Relaxed structures: Li2SnMoO6

In Li2SnMoO6, every Sn atom was replaced by Ti or Zr. Each began in the structure of Li2SnMoO6, and the atoms and the lattice relaxed within its symmetry.

Li2SnMoO6 (R3), relaxed in PBEsol (SIESTA):
{"group": "R3", "cell": {"a": 5.166, "c": 13.666}, "sites": [["Li", "3a", 0, 0, 0.2843], ["Li", "3a", 0, 0, 0.7745], ["Mo", "3a", 0, 0, 0.4938], ["O", "9b", 0.0056, 0.6312, 0.2299], ["O", "9b", 0.0448, 0.3659, 0.0681], ["Sn", "3a", 0, 0, 0.9973]]}

Li2TiMoO6 (R3), relaxed in PBEsol (SIESTA):
{"group": "R3", "cell": {"a": 5.073, "c": 13.505}, "sites": [["Li", "3a", 0, 0, 0.2851], ["Li", "3a", 0, 0, 0.7744], ["Mo", "3a", 0, 0, 0.4985], ["O", "9b", 0.0488, 0.7131, 0.563], ["O", "9b", 0.0535, 0.3455, 0.0644], ["Ti", "3a", 0, 0, 0.0033]]}

Li2TiMoO6 (R3), held on the lattice of Li2SnMoO6, relaxed in PBE (VASP):
{"group": "R3", "cell": {"a": 5.187, "c": 13.795}, "sites": [["Li", "3a", 0, 0, 0.2901], ["Li", "3a", 0, 0, 0.7727], ["Mo", "3a", 0, 0, 0.5001], ["O", "9b", 0.0032, 0.6149, 0.2281], ["O", "9b", 0.0575, 0.3436, 0.0635], ["Ti", "3a", 0, 0, 0.0058]]}

Li2TiMoO6 (R3), held on the lattice of Li2SnMoO6, relaxed in PBEsol (SIESTA):
{"group": "R3", "cell": {"a": 5.165, "c": 13.666}, "sites": [["Li", "3a", 0, 0, 0.286], ["Li", "3a", 0, 0, 0.773], ["Mo", "3a", 0, 0, 0.4991], ["O", "9b", 0.0003, 0.6104, 0.2292], ["O", "9b", 0.0614, 0.3441, 0.0644], ["Ti", "3a", 0, 0, 0.0048]]}
